Relaxed structures: AlBN2

In AlBN2, every Al atom was replaced by Sc, In or Sb. Each began in the structure of AlBN2, and the atoms and the lattice relaxed within its symmetry.

AlBN2 (Pmma), unstable to distortion according to a learned potential, relaxed in rVV10:
{"group": "Pmma", "cell": {"a": 6.955, "b": 2.767, "c": 5.016}, "sites": [["Al", "2e", 0.25, 0, 0.0993], ["B", "2f", 0.25, 0.5, 0.5989], ["N", "2e", 0.25, 0, 0.4589], ["N", "2f", 0.25, 0.5, 0.8855]]}

ScBN2 (Pmma), unstable to distortion according to a learned potential, relaxed in rVV10:
{"group": "Pmma", "cell": {"a": 4.993, "b": 2.858, "c": 5.819}, "sites": [["B", "2f", 0.25, 0.5, 0.8354], ["N", "2e", 0.25, 0, 0.7006], ["N", "2f", 0.25, 0.5, 0.0841], ["Sc", "2e", 0.25, 0, 0.3089]]}

InBN2 (Pmma), unstable to distortion according to a learned potential, relaxed in rVV10:
{"group": "Pmma", "cell": {"a": 6.568, "b": 2.864, "c": 5.604}, "sites": [["B", "2f", 0.25, 0.5, 0.6227], ["In", "2e", 0.25, 0, 0.136], ["N", "2e", 0.25, 0, 0.5043], ["N", "2f", 0.25, 0.5, 0.8751]]}

SbBN2 (Pmma), unstable to distortion according to a learned potential, relaxed in rVV10:
{"group": "Pmma", "cell": {"a": 6.369, "b": 2.834, "c": 5.985}, "sites": [["B", "2f", 0.25, 0.5, 0.4611], ["N", "2e", 0.25, 0, 0.3641], ["N", "2f", 0.25, 0.5, 0.7052], ["Sb", "2e", 0.25, 0, 0.9514]]}

ScBN2 (Pmma), held on the lattice of AlBN2, relaxed in rVV10:
{"group": "Pmma", "cell": {"a": 6.955, "b": 2.767, "c": 5.016}, "sites": [["B", "2f", 0.25, 0.5, 0.7942], ["N", "2e", 0.25, 0, 0.6806], ["N", "2f", 0.25, 0.5, 0.065], ["Sc", "2e", 0.25, 0, 0.3018]]}
